Orthorhombic ZrHf3Si8 from first principles

ZrHf3Si8 was built from ZrTi3Si8 (Amm2; itself made from TiSi2 by substitution) by replacing Ti by Hf.

Method
Structure relaxed by r2SCAN in the program VASP. Relaxed separately: the machine-learned potential SevenNet-l3i5.

Computing times, on virtual CPUs of a shared server
Method | k-points | One run
r2SCAN (VASP) | 9×9×5 | not given
r2SCAN (GPAW) | 9×9×5 | 6.7 min on 8 CPUs
SevenNet-l3i5 | n/a | under 1 s on 1 CPU
One run is the wall time to compute the 12-atom cell from scratch, at fixed geometry with those k-points, plus any analysis of its bands, orbitals and charges, which differs between methods.

The density of states is a broadened average over interpolated bands, and can be 20% or more from the value at the Fermi level itself.

Structure
The crystal is orthorhombic (Amm2). Its primitive cell in POSCAR format:
ZrHf3Si8
1.0
0 3.6638 0
0 1.8319 7.3245
7.2951 0 0
Si Hf Zr
8 3 1
Direct
0.5534 0.8932 0.5
0.4482 0.1036 0.7489
0.2501 0.4998 0.5
0.7489 0.5021 0.7491
0.5537 0.8927 0
0.4482 0.1036 0.2511
0.2491 0.5018 0
0.7489 0.5021 0.2509
0.894 0.212 0.5
0.1057 0.7886 0.7497
0.1057 0.7886 0.2503
0.8942 0.2117 0

Properties
Property | Method and value
Formation energy (eV/atom) | r2SCAN gives −0.583, SevenNet-l3i5 gives −0.592
Volume per atom (Å³) | r2SCAN gives 16.31, SevenNet-l3i5 gives 16.52
Bulk modulus (GPa) | SevenNet-l3i5 gives 129
Density of states within 0.4 eV of E_F (states/eV per atom) | r2SCAN gives 0.22

It has no band gap in r2SCAN, and the states at the Fermi level are mainly Hf d and Si p.

Stability
At 0 K, SevenNet-l3i5 finds no imaginary vibration in a supercell of 24 atoms.